RbCdCO3H (P-6m2)

This crystal was modelled from KCdCO3F (P-6m2) by replacing F by H, then replacing K by Rb.

Method
We optimised the atoms and lattice with plane-wave r2SCAN in VASP, keeping the symmetry. We then ran the hybrid HSE06@PBE (GPAW) on the result. For comparison we relaxed it with PBEsol (VASP) and the machine-learned potential SevenNet-0+D3(BJ).

Computing times, on virtual CPUs of a shared Intel Xeon server
Method | k-points | One run
r2SCAN (VASP) | 6×6×7 | not given
r2SCAN (GPAW) | 6×6×7 | 1.7 min on 4 CPUs
PBEsol (VASP) | 6×6×7 | not given
r2SCAN+D3(BJ) (GPAW) | 6×6×7 | 2.1 min on 4 CPUs
HSE06@PBE (GPAW) | 3×3×4 | 73 s on 2 CPUs
SevenNet-0+D3(BJ) | n/a | under 1 s on 1 CPU
One run is the wall time to compute the 7-atom cell from scratch, at fixed geometry with those k-points, plus any analysis of its bands, orbitals and charges, which differs between methods.

A machine-learned potential finds that this structure, once disturbed, distorts and gains at least 47 meV per atom. The formation energy's elemental references include diamond-cubic C.

Properties
Property | r2SCAN | HSE06@PBE | PBEsol | SevenNet-0+D3(BJ)
Band gap (eV) | 1.58 | 2.60 | 0.93 | n/a
Formation energy (eV/atom) | −1.278 | n/a | −1.200 | −1.181
Volume per atom (Å³) | 14.40 | n/a | 14.21 | 14.94
Harmonic-mean electron mass (m_e) | 0.363 | n/a | 0.327 | n/a
Highest TO phonon at Γ (cm⁻¹) | n/a | n/a | 1435 | 1548

In r2SCAN the gap is direct; the valence edge is mainly O p; the conduction edge is mainly Cd s.

Stability
At 0 K, PBEsol finds it unstable, with imaginary vibration at the zone centre (down to 230i cm⁻¹).

Structure
The crystal is hexagonal (P-6m2). Its primitive cell in POSCAR format:
RbCdCO3H
1.0
5.3685 0 0
-2.6842 4.6493 0
0 0 4.0384
C O H Rb Cd
1 3 1 1 1
Direct
0.3333 0.6667 0.5
0.1947 0.3895 0.5
0.1947 0.8053 0.5
0.6105 0.8053 0.5
0.6667 0.3333 0
0 0 0
0.6667 0.3333 0.5

Rb has 6 O at 2.71 Å; C has 3 O at 1.29 Å.